Relaxed structures: Ga3AlO6

In Ga3AlO6, one Ga atom in 12 (site 3 of 3) was replaced by Si, Ge or Hg. All runs used one cell of 40 atoms, in which the atoms and the lattice relaxed.

Si substituting for Ga (site 3 of 3) in Ga3AlO6 (R3), 1 in 12, relaxed in PBEsol (VASP):
{"group": "R3", "cell": {"a": 9.894, "c": 13.396}, "sites": [["Al", "3a", 0, 0, 0.3487], ["Al", "9b", 0.0012, 0.4985, 0.3491], ["Ga", "3a", 0, 0, 0.1394], ["Ga", "3a", 0, 0, 0.865], ["Ga", "9b", 0.1657, 0.8301, 0.9783], ["Ga", "9b", 0.1659, 0.8288, 0.4702], ["Ga", "9b", 0.1687, 0.3383, 0.1897], ["O", "9b", 0.0011, 0.6462, 0.2499], ["O", "9b", 0.0047, 0.1523, 0.2524], ["O", "9b", 0.005, 0.3482, 0.7513], ["O", "9b", 0.0062, 0.8232, 0.082], ["O", "9b", 0.0087, 0.8585, 0.7457], ["O", "9b", 0.01, 0.1643, 0.5943], ["O", "9b", 0.1636, 0.4774, 0.5851], ["O", "9b", 0.1733, 0.6809, 0.0825], ["Si", "3a", 0, 0, 0.6554]]}

Ge substituting for Ga (site 3 of 3) in Ga3AlO6 (R3), 1 in 12, relaxed in PBEsol (VASP):
{"group": "R3", "cell": {"a": 9.939, "c": 13.394}, "sites": [["Al", "3a", 0, 0, 0.3505], ["Al", "9b", 0.1679, 0.8318, 0.6837], ["Ga", "3a", 0, 0, 0.1413], ["Ga", "3a", 0, 0, 0.8588], ["Ga", "9b", 0.0002, 0.4996, 0.1398], ["Ga", "9b", 0.0015, 0.5019, 0.8549], ["Ga", "9b", 0.1671, 0.3344, 0.9778], ["Ge", "3a", 0, 0, 0.646], ["O", "9b", 0.0021, 0.6496, 0.2531], ["O", "9b", 0.0025, 0.1498, 0.2529], ["O", "9b", 0.0075, 0.3492, 0.7496], ["O", "9b", 0.0084, 0.8496, 0.7501], ["O", "9b", 0.0086, 0.8266, 0.0835], ["O", "9b", 0.0161, 0.1861, 0.5861], ["O", "9b", 0.1684, 0.4833, 0.5862], ["O", "9b", 0.174, 0.6824, 0.0835]]}

Hg substituting for Ga (site 3 of 3) in Ga3AlO6 (R3), 1 in 12, spin-polarized, relaxed in PBEsol (VASP):
{"group": "R3", "cell": {"a": 10.0, "c": 13.41}, "sites": [["Al", "3a", 0, 0, 0.3519], ["Al", "9b", 0.1685, 0.8292, 0.6839], ["Ga", "3a", 0, 0, 0.1422], ["Ga", "3a", 0, 0, 0.8528], ["Ga", "9b", 0.0004, 0.4975, 0.1389], ["Ga", "9b", 0.0005, 0.4987, 0.6437], ["Ga", "9b", 0.0065, 0.5053, 0.8542], ["Hg", "3a", 0, 0, 0.6306], ["O", "9b", 0.0002, 0.1473, 0.2537], ["O", "9b", 0.0038, 0.6525, 0.256], ["O", "9b", 0.0077, 0.3236, 0.0812], ["O", "9b", 0.0101, 0.8288, 0.0847], ["O", "9b", 0.0115, 0.8423, 0.7563], ["O", "9b", 0.02, 0.2121, 0.5817], ["O", "9b", 0.173, 0.4897, 0.5873], ["O", "9b", 0.1744, 0.1583, 0.4193]]}
